Orthorhombic Nb2SbO7F from first principles

Nb2SbO7F was built from Ta3O7F (Cmmm) by replacing Ta by Sb, then replacing 66.7% of the Sb by Nb in an ordered pattern.

VASP relaxed the cell in PBE, with PBE PAW potentials (O, F, Nb_sv, Sb), a 520 eV cutoff, Gaussian smearing of 0.1 eV. A copy was also relaxed with the machine-learned potential SevenNet-0.

Computing times, on virtual CPUs of a shared server
Method | k-points | One run
PBE (VASP) | 6×6×8 | 2.9 min on 4 CPUs
SevenNet-0 | n/a | under 1 s on 1 CPU
One run is the wall time to compute the 11-atom cell from scratch, at fixed geometry with those k-points, plus any analysis of its bands, orbitals and charges, which differs between methods.

A machine-learned potential finds that this structure, once disturbed, distorts and gains at least 6 meV per atom.

Property | PBE | SevenNet-0
Band gap (eV) | 0.88 | n/a
Formation energy (eV/atom) | −2.242 | −2.174
Volume per atom (Å³) | 12.46 | 12.67
Harmonic-mean electron mass (m_e) | 0.519 | n/a
Harmonic-mean hole mass (m_e) | 1.87 | n/a

In PBE the gap is indirect; the valence edge is mainly O p; the conduction edge is mainly Nb d and Sb s. Local-orbital LDA in the program SIESTA disagrees on the band gap, giving 0.61 eV.

At 0 K, SevenNet-0 finds it unstable, with imaginary vibration at the zone centre (down to 185i cm⁻¹).

{"space_group": "Amm2 (No. 38)", "abc_angstrom": [3.824, 6.48, 11.063], "angles": [90, 90, 90], "sites": [["O", "4d", 0, 0.1981, 0.1456], ["O", "4d", 0, 0.3073, 0.3574], ["O", "2b", 0.5, 0, 0.9974], ["O", "2b", 0.5, 0, 0.6759], ["O", "2b", 0.5, 0, 0.2945], ["F", "2a", 0, 0, 0.49], ["Nb", "2a", 0, 0, 0.0144], ["Sb", "2a", 0, 0, 0.7115], ["Nb", "2a", 0, 0, 0.3105]]}

Sb has 6 O at 1.95 to 2.09 Å.